Relaxed structures: C6N6O3

Hydrostatic pressure was applied to C6N6O3. The atoms and the lattice relaxed at each pressure.

C6N6O3 (P21), relaxed in r2SCAN+D4 (our DFT code):
{"group": "P2_1", "cell": {"a": 5.943, "b": 7.515, "c": 9.089, "beta": 107.17}, "sites": [["C", "2a", 0.013, 0.8043, 0.8907], ["C", "2a", 0.0839, 0.5117, 0.43], ["C", "2a", 0.1307, 0.0027, 0.6954], ["C", "2a", 0.1642, 0.9115, 0.8366], ["C", "2a", 0.3501, 0.9213, 0.3524], ["C", "2a", 0.4169, 0.4847, 0.5813], ["N", "2a", 0.1102, 0.2128, 0.066], ["N", "2a", 0.1629, 0.8639, 0.3038], ["N", "2a", 0.2754, 0.4219, 0.4441], ["N", "2a", 0.3216, 0.6058, 0.6484], ["N", "2a", 0.3235, 0.0826, 0.6899], ["N", "2a", 0.3873, 0.9405, 0.9213], ["O", "2a", 0.0976, 0.6235, 0.5474], ["O", "2a", 0.4902, 0.051, 0.822], ["O", "2a", 0.4925, 0.402, 0.9529]]}

C6N6O3 (P21), relaxed in HSE06+D3 (VASP):
{"group": "P2_1", "cell": {"a": 5.995, "b": 7.631, "c": 9.206, "beta": 108.0}, "sites": [["C", "2a", 0.0213, 0.8045, 0.8936], ["C", "2a", 0.0835, 0.5117, 0.4265], ["C", "2a", 0.1313, 0.0025, 0.6996], ["C", "2a", 0.168, 0.9116, 0.839], ["C", "2a", 0.3533, 0.9228, 0.352], ["C", "2a", 0.4142, 0.485, 0.5799], ["N", "2a", 0.0978, 0.2135, 0.0628], ["N", "2a", 0.1669, 0.8664, 0.3028], ["N", "2a", 0.2736, 0.4232, 0.4429], ["N", "2a", 0.3184, 0.604, 0.6436], ["N", "2a", 0.322, 0.0815, 0.6961], ["N", "2a", 0.3907, 0.9421, 0.921], ["O", "2a", 0.0977, 0.6216, 0.5422], ["O", "2a", 0.4867, 0.402, 0.9533], ["O", "2a", 0.4877, 0.0476, 0.8292]]}

C6N6O3 (P21), at 2 GPa, relaxed in r2SCAN+D3(BJ) (our DFT code):
{"group": "P2_1", "cell": {"a": 5.464, "b": 7.498, "c": 8.714, "beta": 107.02}, "sites": [["C", "2a", 0.0241, 0.7943, 0.889], ["C", "2a", 0.0803, 0.5159, 0.4353], ["C", "2a", 0.1511, 0.0072, 0.6956], ["C", "2a", 0.1864, 0.9103, 0.8396], ["C", "2a", 0.312, 0.9161, 0.3343], ["C", "2a", 0.4394, 0.4849, 0.5944], ["N", "2a", 0.1084, 0.1948, 0.0729], ["N", "2a", 0.1114, 0.8548, 0.283], ["N", "2a", 0.2827, 0.4185, 0.4542], ["N", "2a", 0.3431, 0.6152, 0.6587], ["N", "2a", 0.3587, 0.0926, 0.6942], ["N", "2a", 0.4259, 0.9411, 0.9304], ["O", "2a", 0.1015, 0.6358, 0.5527], ["O", "2a", 0.4453, 0.3998, 0.939], ["O", "2a", 0.462, 0.5586, 0.1679]]}

C6N6O3 (P21), at 2 GPa, relaxed in rVV10 (our DFT code):
{"group": "P2_1", "cell": {"a": 5.384, "b": 7.574, "c": 8.782, "beta": 106.77}, "sites": [["C", "2a", 0.0216, 0.793, 0.8875], ["C", "2a", 0.0783, 0.5152, 0.433], ["C", "2a", 0.1556, 0.0071, 0.698], ["C", "2a", 0.1902, 0.9098, 0.8419], ["C", "2a", 0.3058, 0.9155, 0.3314], ["C", "2a", 0.4425, 0.4844, 0.5951], ["N", "2a", 0.102, 0.8535, 0.2777], ["N", "2a", 0.1144, 0.1925, 0.0758], ["N", "2a", 0.2853, 0.4173, 0.4547], ["N", "2a", 0.3436, 0.6158, 0.658], ["N", "2a", 0.3662, 0.0948, 0.6964], ["N", "2a", 0.431, 0.9395, 0.9364], ["O", "2a", 0.0966, 0.6369, 0.5495], ["O", "2a", 0.4393, 0.3992, 0.9328], ["O", "2a", 0.4488, 0.5654, 0.1676]]}

C6N6O3 (P21), at 2 GPa, relaxed in r2SCAN+D4 (our DFT code):
{"group": "P2_1", "cell": {"a": 5.462, "b": 7.504, "c": 8.719, "beta": 106.99}, "sites": [["C", "2a", 0.0237, 0.7943, 0.8889], ["C", "2a", 0.0804, 0.5158, 0.435], ["C", "2a", 0.1509, 0.0071, 0.6958], ["C", "2a", 0.186, 0.9103, 0.8396], ["C", "2a", 0.3126, 0.9162, 0.3346], ["C", "2a", 0.4388, 0.4848, 0.594], ["N", "2a", 0.109, 0.1949, 0.073], ["N", "2a", 0.1119, 0.8551, 0.2833], ["N", "2a", 0.2826, 0.4183, 0.4539], ["N", "2a", 0.3425, 0.6151, 0.6582], ["N", "2a", 0.3584, 0.0926, 0.6944], ["N", "2a", 0.4254, 0.9412, 0.9304], ["O", "2a", 0.1011, 0.6356, 0.5521], ["O", "2a", 0.4461, 0.4002, 0.939], ["O", "2a", 0.4625, 0.5587, 0.1678]]}

C6N6O3 (P21), at 2 GPa, relaxed in HSE06+D3 (VASP):
{"group": "P2_1", "cell": {"a": 5.678, "b": 7.306, "c": 8.901, "beta": 107.95}, "sites": [["C", "2a", 0.0208, 0.0805, 0.3391], ["C", "2a", 0.1369, 0.7013, 0.1042], ["C", "2a", 0.1533, 0.514, 0.5893], ["C", "2a", 0.3454, 0.5886, 0.1573], ["C", "2a", 0.3495, 0.4862, 0.4315], ["C", "2a", 0.4496, 0.4956, 0.3015], ["N", "2a", 0.0308, 0.2984, 0.9358], ["N", "2a", 0.1659, 0.1406, 0.2869], ["N", "2a", 0.1682, 0.581, 0.4495], ["N", "2a", 0.313, 0.3861, 0.6532], ["N", "2a", 0.3449, 0.9152, 0.6953], ["N", "2a", 0.4963, 0.5571, 0.0714], ["O", "2a", 0.3059, 0.9503, 0.8337], ["O", "2a", 0.4454, 0.3681, 0.549], ["O", "2a", 0.4958, 0.5968, 0.9401]]}

C6N6O3 (P21), at 4 GPa, relaxed in r2SCAN+D3(BJ) (our DFT code):
{"group": "P2_1", "cell": {"a": 5.17, "b": 7.587, "c": 8.446, "beta": 104.71}, "sites": [["C", "2a", 0.0202, 0.7879, 0.8857], ["C", "2a", 0.0798, 0.5181, 0.4377], ["C", "2a", 0.1562, 0.0106, 0.6949], ["C", "2a", 0.1888, 0.9094, 0.8387], ["C", "2a", 0.2997, 0.9119, 0.3262], ["C", "2a", 0.4461, 0.4834, 0.6002], ["N", "2a", 0.0935, 0.8487, 0.2737], ["N", "2a", 0.1177, 0.1843, 0.0781], ["N", "2a", 0.2869, 0.4167, 0.459], ["N", "2a", 0.3471, 0.6175, 0.6627], ["N", "2a", 0.3707, 0.1015, 0.6957], ["N", "2a", 0.4338, 0.9426, 0.9317], ["O", "2a", 0.1005, 0.6408, 0.5544], ["O", "2a", 0.437, 0.3999, 0.9365], ["O", "2a", 0.4475, 0.5666, 0.1648]]}

C6N6O3 (P21), at 4 GPa, relaxed in rVV10 (our DFT code):
{"group": "P2_1", "cell": {"a": 5.192, "b": 7.55, "c": 8.558, "beta": 105.33}, "sites": [["C", "2a", 0.019, 0.7885, 0.8858], ["C", "2a", 0.0785, 0.517, 0.4362], ["C", "2a", 0.1593, 0.0096, 0.696], ["C", "2a", 0.1919, 0.9094, 0.8409], ["C", "2a", 0.2951, 0.9127, 0.3257], ["C", "2a", 0.4493, 0.4841, 0.5996], ["N", "2a", 0.0879, 0.8484, 0.2713], ["N", "2a", 0.1205, 0.1845, 0.0785], ["N", "2a", 0.2887, 0.4159, 0.4585], ["N", "2a", 0.3495, 0.6191, 0.6625], ["N", "2a", 0.3752, 0.1004, 0.6952], ["N", "2a", 0.437, 0.9404, 0.9365], ["O", "2a", 0.098, 0.6418, 0.5531], ["O", "2a", 0.4327, 0.3987, 0.931], ["O", "2a", 0.4378, 0.5697, 0.1666]]}

C6N6O3 (P21), at 4 GPa, relaxed in r2SCAN+D4 (our DFT code):
{"group": "P2_1", "cell": {"a": 5.177, "b": 7.583, "c": 8.447, "beta": 104.79}, "sites": [["C", "2a", 0.0203, 0.788, 0.8858], ["C", "2a", 0.0797, 0.5181, 0.4376], ["C", "2a", 0.1562, 0.0106, 0.6949], ["C", "2a", 0.1888, 0.9095, 0.8388], ["C", "2a", 0.3004, 0.912, 0.3266], ["C", "2a", 0.4455, 0.4835, 0.5998], ["N", "2a", 0.0943, 0.8488, 0.2742], ["N", "2a", 0.1174, 0.1845, 0.0781], ["N", "2a", 0.2865, 0.4168, 0.4586], ["N", "2a", 0.3468, 0.6174, 0.6626], ["N", "2a", 0.3704, 0.1014, 0.6957], ["N", "2a", 0.4337, 0.9426, 0.9317], ["O", "2a", 0.1004, 0.6407, 0.5544], ["O", "2a", 0.437, 0.3998, 0.9364], ["O", "2a", 0.4478, 0.5664, 0.1648]]}

C6N6O3 (P21), at 4 GPa, relaxed in HSE06+D3 (VASP) (doubtful: it relaxed to a cell whose proportions differ from the given one's by over 8%):
{"group": "P2_1", "cell": {"a": 5.465, "b": 7.257, "c": 8.689, "beta": 108.04}, "sites": [["C", "2a", 0.0297, 0.7943, 0.8937], ["C", "2a", 0.0814, 0.5166, 0.4363], ["C", "2a", 0.1541, 0.0075, 0.6959], ["C", "2a", 0.1914, 0.9116, 0.8422], ["C", "2a", 0.3048, 0.916, 0.332], ["C", "2a", 0.4445, 0.4861, 0.5956], ["N", "2a", 0.103, 0.1929, 0.0682], ["N", "2a", 0.1032, 0.8526, 0.2798], ["N", "2a", 0.2842, 0.4175, 0.4545], ["N", "2a", 0.349, 0.6189, 0.66], ["N", "2a", 0.3636, 0.0899, 0.6934], ["N", "2a", 0.434, 0.9431, 0.9304], ["O", "2a", 0.106, 0.6387, 0.5549], ["O", "2a", 0.4344, 0.4012, 0.9357], ["O", "2a", 0.4565, 0.553, 0.1651]]}

C6N6O3 (P21), at 6 GPa, relaxed in r2SCAN+D3(BJ) (our DFT code):
{"group": "P2_1", "cell": {"a": 4.997, "b": 7.617, "c": 8.26, "beta": 103.08}, "sites": [["C", "2a", 0.019, 0.7836, 0.8845], ["C", "2a", 0.0797, 0.5195, 0.4386], ["C", "2a", 0.1591, 0.0128, 0.6946], ["C", "2a", 0.191, 0.9085, 0.8385], ["C", "2a", 0.2928, 0.9096, 0.3223], ["C", "2a", 0.4501, 0.4826, 0.6026], ["N", "2a", 0.0836, 0.8453, 0.2683], ["N", "2a", 0.1229, 0.1778, 0.0808], ["N", "2a", 0.2892, 0.4155, 0.4608], ["N", "2a", 0.3499, 0.6191, 0.6646], ["N", "2a", 0.377, 0.1073, 0.6963], ["N", "2a", 0.4392, 0.9433, 0.9323], ["O", "2a", 0.1006, 0.6439, 0.5553], ["O", "2a", 0.4309, 0.3998, 0.9351], ["O", "2a", 0.4392, 0.5716, 0.1634]]}

C6N6O3 (P21), at 6 GPa, relaxed in rVV10 (our DFT code):
{"group": "P2_1", "cell": {"a": 5.065, "b": 7.52, "c": 8.395, "beta": 104.23}, "sites": [["C", "2a", 0.0175, 0.7854, 0.8852], ["C", "2a", 0.0783, 0.5183, 0.4382], ["C", "2a", 0.162, 0.0114, 0.6948], ["C", "2a", 0.193, 0.9091, 0.8405], ["C", "2a", 0.2886, 0.9109, 0.3225], ["C", "2a", 0.4533, 0.4839, 0.6021], ["N", "2a", 0.0794, 0.845, 0.2674], ["N", "2a", 0.1248, 0.1789, 0.08], ["N", "2a", 0.2904, 0.4147, 0.4606], ["N", "2a", 0.3533, 0.6216, 0.6651], ["N", "2a", 0.3814, 0.1042, 0.6942], ["N", "2a", 0.4412, 0.9408, 0.9366], ["O", "2a", 0.0987, 0.6454, 0.5553], ["O", "2a", 0.4285, 0.3982, 0.9297], ["O", "2a", 0.4303, 0.5721, 0.1661]]}

C6N6O3 (P21), at 6 GPa, relaxed in r2SCAN+D4 (our DFT code):
{"group": "P2_1", "cell": {"a": 5.004, "b": 7.612, "c": 8.263, "beta": 103.15}, "sites": [["C", "2a", 0.019, 0.7837, 0.8845], ["C", "2a", 0.0796, 0.5195, 0.4386], ["C", "2a", 0.159, 0.0127, 0.6946], ["C", "2a", 0.1909, 0.9085, 0.8384], ["C", "2a", 0.2933, 0.9097, 0.3225], ["C", "2a", 0.4496, 0.4826, 0.6024], ["N", "2a", 0.0842, 0.8454, 0.2687], ["N", "2a", 0.1226, 0.1778, 0.0807], ["N", "2a", 0.289, 0.4156, 0.4606], ["N", "2a", 0.3496, 0.619, 0.6645], ["N", "2a", 0.3767, 0.1072, 0.6963], ["N", "2a", 0.439, 0.9433, 0.9321], ["O", "2a", 0.1004, 0.6438, 0.5553], ["O", "2a", 0.4312, 0.3997, 0.9352], ["O", "2a", 0.4396, 0.5714, 0.1635]]}

C6N6O3 (P21), at 6 GPa, relaxed in HSE06+D3 (VASP) (doubtful: it relaxed to a cell whose proportions differ from the given one's by over 8%):
{"group": "P2_1", "cell": {"a": 5.352, "b": 7.195, "c": 8.502, "beta": 107.35}, "sites": [["C", "2a", 0.0281, 0.7921, 0.8925], ["C", "2a", 0.0815, 0.5183, 0.4402], ["C", "2a", 0.1571, 0.0097, 0.6931], ["C", "2a", 0.193, 0.9123, 0.8414], ["C", "2a", 0.2968, 0.9133, 0.3279], ["C", "2a", 0.4502, 0.4859, 0.5996], ["N", "2a", 0.0932, 0.8476, 0.2758], ["N", "2a", 0.1069, 0.1874, 0.0706], ["N", "2a", 0.2855, 0.416, 0.4578], ["N", "2a", 0.3562, 0.6223, 0.6649], ["N", "2a", 0.3705, 0.0931, 0.6905], ["N", "2a", 0.4388, 0.9436, 0.9305], ["O", "2a", 0.1092, 0.6432, 0.5599], ["O", "2a", 0.4291, 0.3999, 0.9337], ["O", "2a", 0.4481, 0.5551, 0.1659]]}
